Relaxed structures: TaNbC2

Films of TaNbC2 with (110) faces were cut to different thicknesses. Each has the bulk's composition, and bare surfaces. Indices refer to the conventional cell of the ordered crystal (P4/mmm). On the cubic axes of the simpler crystal in which Nb and Ta aren't told apart, (110) is of the type {100}. The in-plane lattice was held at the bulk's, and all atoms relaxed.

TaNbC2 (P4/mmm), relaxed in LDA (GPAW):
{"group": "P4/mmm", "cell": {"a": 3.123, "c": 4.4}, "sites": [["C", "1b", 0, 0, 0.5], ["C", "1c", 0.5, 0.5, 0], ["Nb", "1d", 0.5, 0.5, 0.5], ["Ta", "1a", 0, 0, 0]]}

The (110) surface of TaNbC2 (P4/mmm), 4.4 Å film, relaxed in LDA (GPAW):
8
Lattice="4.4001 0 0 0 4.4171 0 0 0 15.2164" pbc="T T F"
C 0 0 6.517
C 2.2 2.209 6.494
Nb 2.2 0 6.599
Ta 0 2.209 6.605
Ta 0 0 8.612
Nb 2.2 2.209 8.618
C 2.2 0 8.722
C 0 2.209 8.7

The (110) surface of TaNbC2 (P4/mmm), 6.6 Å film, relaxed in LDA (GPAW):
12
Lattice="4.4001 0 0 0 4.4171 0 0 0 17.4329" pbc="T T F"
C 0 0 6.448
C 2.2 2.209 6.432
Nb 2.2 0 6.654
Ta 0 2.209 6.661
Ta 0 0 8.716
C 2.2 0 8.716
C 0 2.209 8.716
Nb 2.2 2.209 8.716
Nb 2.2 0 10.779
Ta 0 2.209 10.772
C 0 0 10.984
C 2.2 2.209 11.001

The (110) surface of TaNbC2 (P4/mmm), 8.9 Å film, relaxed in LDA (GPAW):
16
Lattice="4.4001 0 0 0 4.4171 0 0 0 19.6493" pbc="T T F"
C 0 0 6.488
C 2.2 2.209 6.477
Nb 2.2 0 6.647
Ta 0 2.209 6.655
C 2.2 0 8.671
C 0 2.209 8.681
Ta 0 0 8.785
Nb 2.2 2.209 8.783
Nb 2.2 0 10.866
Ta 0 2.209 10.865
C 0 0 10.969
C 2.2 2.209 10.978
Ta 0 0 12.995
Nb 2.2 2.209 13.002
C 2.2 0 13.173
C 0 2.209 13.162
